Relaxed structures: YPdSb

One point defect at a time was put into YPdSb: Y vacancy; Sb vacancy; Pd interstitial. The perfect cell has 24 atoms. Its lattice was held, and the atoms relaxed.

YPdSb (F-43m), relaxed in PBE (VASP):
{"group": "F-43m", "cell": {"a": 6.604}, "sites": [["Pd", "4c", 0.25, 0.25, 0.25], ["Sb", "4a", 0, 0, 0], ["Y", "4b", 0, 0, 0.5]]}

A neutral Y vacancy in YPdSb (F-43m), 24-atom cell, relaxed in PBE (VASP):
{"group": "F-43m", "cell": {"a": 13.208}, "sites": [["Pd", "16e", 0.1252, 0.1252, 0.8748], ["Pd", "16e", 0.1257, 0.1257, 0.3743], ["Sb", "4a", 0, 0, 0], ["Sb", "4b", 0, 0, 0.5], ["Sb", "24g", 0.0034, 0.25, 0.75], ["Y", "4c", 0.25, 0.25, 0.25], ["Y", "24f", 0, 0, 0.2505]]}

A neutral Sb vacancy in YPdSb (F-43m), 24-atom cell, relaxed in PBE (VASP):
{"group": "F-43m", "cell": {"a": 13.208}, "sites": [["Pd", "16e", 0.1247, 0.1247, 0.3753], ["Pd", "16e", 0.1293, 0.1293, 0.8707], ["Sb", "4b", 0, 0, 0.5], ["Sb", "24g", 0.0018, 0.25, 0.25], ["Y", "4c", 0.25, 0.25, 0.25], ["Y", "4d", 0.25, 0.25, 0.75], ["Y", "24f", 0, 0, 0.2481]]}

A neutral Pd interstitial in YPdSb (F-43m), 24-atom cell, relaxed in PBE (VASP):
{"group": "F-43m", "cell": {"a": 13.208}, "sites": [["Pd", "4a", 0, 0, 0], ["Pd", "4b", 0, 0, 0.5], ["Pd", "4d", 0.25, 0.25, 0.75], ["Pd", "24g", 0.0011, 0.25, 0.25], ["Sb", "16e", 0.1242, 0.1242, 0.6242], ["Sb", "16e", 0.1259, 0.1259, 0.1259], ["Y", "16e", 0.1221, 0.1221, 0.8779], ["Y", "16e", 0.1245, 0.1245, 0.3755]]}
